BeSrF4 (Pmmn)

BeSrF4 was modelled from BePbF4 (Pnma) by replacing Pb by Sr.

We optimised the atoms and lattice with plane-wave rev-vdW-DF2 in Quantum ESPRESSO, keeping the symmetry. We then ran the hybrid HSE06 (VASP) and LAK (VASP) on the result.

Computing times, on virtual CPUs of a shared server
Method | k-points | One run
rev-vdW-DF2 (Quantum ESPRESSO) | 3×4×3 | 5.3 min on 8 CPUs
LAK (VASP) | 3×4×3 | not given
HSE06 (VASP) | 2×3×2 | not given
One run is the wall time to compute the 24-atom cell from scratch, at fixed geometry with those k-points, plus any analysis of its bands, orbitals and charges, which differs between methods.

A machine-learned potential finds that this structure, once disturbed, distorts and gains at least 15 meV per atom.

The crystal is orthorhombic, Pmmn (No. 59, origin choice 1), with a = 5.373 Å, b = 7.285 Å, c = 4.266 Å. Its sites are Be 2b (0, 1/2, 0.195); F 4e (0, 0.331, 0.423), 4f (0.251, 0, 0.983); Sr 2a (0, 0, 0.463).

Property | Method and value
Band gap (eV) | rev-vdW-DF2 gives 7.20, HSE06 gives 9.52, LAK gives 7.81
Formation energy (eV/atom) | rev-vdW-DF2 gives −3.750
Volume per atom (Å³) | rev-vdW-DF2 gives 13.92
Harmonic-mean electron mass (m_e) | rev-vdW-DF2 gives 0.567, LAK gives 0.563

In rev-vdW-DF2 the valence edge is mainly F p; the conduction edge is mainly F s and Sr s.